Relaxed structures: Co5Pd

The amount of Cu in Co5Pd was varied, by putting it in place of one Co atom (site 3 of 3) in cells of 24, 12 and 6 atoms. In each cell the atoms and the lattice relaxed.

Cu substituting for Co (site 3 of 3) in Co5Pd (P4/mmm), 5% Cu, spin-polarized, relaxed in PBEsol (Quantum ESPRESSO):
{"group": "I4/mmm", "cell": {"a": 5.113, "c": 20.629}, "sites": [["Co", "2a", 0, 0, 0], ["Co", "4c", 0, 0.5, 0], ["Co", "4e", 0, 0, 0.1572], ["Co", "4e", 0, 0, 0.3428], ["Co", "8g", 0, 0.5, 0.1578], ["Co", "16m", 0.2478, 0.2478, 0.0805], ["Cu", "2b", 0, 0, 0.5], ["Pd", "8f", 0.25, 0.25, 0.25]]}

Cu substituting for Co (site 3 of 3) in Co5Pd (P4/mmm), 10% Cu, spin-polarized, relaxed in PBEsol (Quantum ESPRESSO):
{"group": "I4/mmm", "cell": {"a": 3.631, "c": 20.509}, "sites": [["Co", "2a", 0, 0, 0], ["Co", "4e", 0, 0, 0.158], ["Co", "4e", 0, 0, 0.3434], ["Co", "8g", 0, 0.5, 0.0811], ["Cu", "2b", 0, 0, 0.5], ["Pd", "4d", 0, 0.5, 0.25]]}

Cu substituting for Co (site 3 of 3) in Co5Pd (P4/mmm), 20% Cu, spin-polarized, relaxed in PBEsol (Quantum ESPRESSO):
6
Lattice="2.5775 0 0 0 2.5775 0 0 0 10.2466" pbc="T T T"
Pd 0 0 0
Co 1.289 1.289 1.899
Co 0 0 3.418
Cu 1.289 1.289 5.123
Co 0 0 6.829
Co 1.289 1.289 8.347
